Relaxed structures: Ta6SnGe

Biaxial strain was applied to Ta6SnGe in the (001) plane. Positive strain is tensile. The atoms and the rest of the lattice relaxed, so that the only stress is the imposed one.

Ta6SnGe (Pm-3), +0.5% biaxial strain in the (001) plane, relaxed in PBEsol (VASP):
{"group": "Pmmm", "cell": {"a": 5.17, "b": 5.22, "c": 5.22}, "sites": [["Ge", "1a", 0, 0, 0], ["Sn", "1h", 0.5, 0.5, 0.5], ["Ta", "2k", 0.2474, 0.5, 0], ["Ta", "2n", 0, 0.2455, 0.5], ["Ta", "2s", 0.5, 0, 0.2483]]}

Ta6SnGe (Pm-3), +1% biaxial strain in the (001) plane, relaxed in PBEsol (VASP):
{"group": "Pmmm", "cell": {"a": 5.15, "b": 5.246, "c": 5.246}, "sites": [["Ge", "1a", 0, 0, 0], ["Sn", "1h", 0.5, 0.5, 0.5], ["Ta", "2k", 0.2478, 0.5, 0], ["Ta", "2n", 0, 0.2444, 0.5], ["Ta", "2s", 0.5, 0, 0.2492]]}

Ta6SnGe (Pm-3), +1.5% biaxial strain in the (001) plane, relaxed in PBEsol (VASP):
{"group": "Pmmm", "cell": {"a": 5.132, "b": 5.272, "c": 5.272}, "sites": [["Ge", "1a", 0, 0, 0], ["Sn", "1h", 0.5, 0.5, 0.5], ["Ta", "2k", 0.248, 0.5, 0], ["Ta", "2n", 0, 0.2436, 0.5], ["Ta", "2s", 0.5, 0, 0.2498]]}

Ta6SnGe (Pm-3), +1.5% biaxial strain in the (001) plane, other dimensions held, relaxed in PBEsol (VASP):
{"group": "Pmmm", "cell": {"a": 5.194, "b": 5.272, "c": 5.272}, "sites": [["Ge", "1a", 0, 0, 0], ["Sn", "1h", 0.5, 0.5, 0.5], ["Ta", "2k", 0.2478, 0.5, 0], ["Ta", "2n", 0, 0.2451, 0.5], ["Ta", "2s", 0.5, 0, 0.249]]}
